Relaxed structures: SrTi2GeO6

In SrTi2GeO6 at 2 GPa, every Ti atom was replaced by Al, Fe or Ru. Each began in the structure of SrTi2GeO6, and the atoms and the lattice relaxed at 2 GPa within its symmetry.

SrAl2GeO6 (P4/mmm), at 2 GPa, relaxed in PBEsol:
{"group": "P4/mmm", "cell": {"a": 3.73, "c": 7.38}, "sites": [["Al", "2h", 0.5, 0.5, 0.2456], ["Ge", "1a", 0, 0, 0], ["O", "1c", 0.5, 0.5, 0], ["O", "1d", 0.5, 0.5, 0.5], ["O", "4i", 0, 0.5, 0.2378], ["Sr", "1b", 0, 0, 0.5]]}

SrFe2GeO6 (P4/mmm), at 2 GPa, spin-polarized, relaxed in PBEsol:
{"group": "P4/mmm", "cell": {"a": 3.733, "c": 7.432}, "sites": [["Fe", "2h", 0.5, 0.5, 0.2463], ["Ge", "1a", 0, 0, 0], ["O", "1c", 0.5, 0.5, 0], ["O", "1d", 0.5, 0.5, 0.5], ["O", "4i", 0, 0.5, 0.2433], ["Sr", "1b", 0, 0, 0.5]]}

SrRu2GeO6 (P4/mmm), at 2 GPa, spin-polarized, relaxed in PBEsol:
{"group": "P4/mmm", "cell": {"a": 3.871, "c": 7.736}, "sites": [["Ge", "1a", 0, 0, 0], ["O", "1c", 0.5, 0.5, 0], ["O", "1d", 0.5, 0.5, 0.5], ["O", "4i", 0, 0.5, 0.2422], ["Ru", "2h", 0.5, 0.5, 0.2474], ["Sr", "1b", 0, 0, 0.5]]}
